Relaxed structures: LaCo2Zn5

The outermost plane of Zn on both faces of a (010) film of LaCo2Zn5 was replaced by Ga, Ag or Cd. The film has 16 atoms in its cell. They relaxed, at the in-plane lattice that an earlier step gave it.

A (010) film of LaCo2Zn5, about 7 Å thick (on the ordered crystal's own axes), relaxed in PBEsol:
16
Lattice="3.8579 0 0 0 8.9272 0 0 0 19.2147" pbc="T T F"
Zn 1.929 1.5 6.565
Zn 1.929 7.427 6.565
Zn 0 0 7.558
Co 0 2.358 7.79
La 1.929 4.464 7.789
Co 0 6.57 7.79
Zn 1.929 1.426 9.143
Zn 1.929 7.501 9.143
Zn 0 3.038 10.072
Zn 0 5.889 10.072
La 0 0 11.425
Co 1.929 2.106 11.425
Co 1.929 6.821 11.425
Zn 1.929 4.464 11.657
Zn 0 2.963 12.65
Zn 0 5.964 12.65

A (010) film of LaCo2Zn5, about 7 Å thick (on the ordered crystal's own axes), with Ga for the outermost Zn, relaxed in PBEsol:
16
Lattice="3.8579 0 0 0 8.9272 0 0 0 19.0864" pbc="T T F"
Ga 1.929 1.431 6.527
Ga 1.929 7.496 6.527
Co 0 2.363 7.63
La 1.929 4.464 7.625
Co 0 6.564 7.63
Zn 0 0 7.77
Zn 1.929 1.46 9.143
Zn 1.929 7.467 9.143
Zn 0 3.003 9.943
Zn 0 5.924 9.943
Zn 1.929 4.464 11.316
La 0 0 11.462
Co 1.929 2.1 11.456
Co 1.929 6.827 11.456
Ga 0 3.032 12.559
Ga 0 5.895 12.559

A (010) film of LaCo2Zn5, about 7 Å thick (on the ordered crystal's own axes), with Ag for the outermost Zn, relaxed in PBEsol:
16
Lattice="3.8579 0 0 0 8.9272 0 0 0 19.0864" pbc="T T F"
Ag 1.929 1.447 6.322
Ag 1.929 7.48 6.322
Zn 0 0 7.558
Co 0 2.425 7.811
La 1.929 4.464 7.814
Co 0 6.502 7.811
Zn 1.929 1.429 8.98
Zn 1.929 7.498 8.98
Zn 0 3.034 10.106
Zn 0 5.893 10.106
La 0 0 11.272
Co 1.929 2.039 11.275
Co 1.929 6.889 11.275
Zn 1.929 4.464 11.528
Ag 0 3.017 12.764
Ag 0 5.911 12.764

A (010) film of LaCo2Zn5, about 7 Å thick (on the ordered crystal's own axes), with Cd for the outermost Zn, relaxed in PBEsol:
16
Lattice="3.8579 0 0 0 8.9272 0 0 0 19.0864" pbc="T T F"
Cd 1.929 1.523 6.145
Cd 1.929 7.404 6.145
Co 0 2.384 7.731
Co 0 6.543 7.731
Zn 0 0 7.778
La 1.929 4.464 7.777
Zn 1.929 1.464 9.038
Zn 1.929 7.463 9.038
Zn 0 2.999 10.049
Zn 0 5.928 10.049
La 0 0 11.31
Zn 1.929 4.464 11.308
Co 1.929 2.08 11.356
Co 1.929 6.847 11.356
Cd 0 2.941 12.941
Cd 0 5.987 12.941
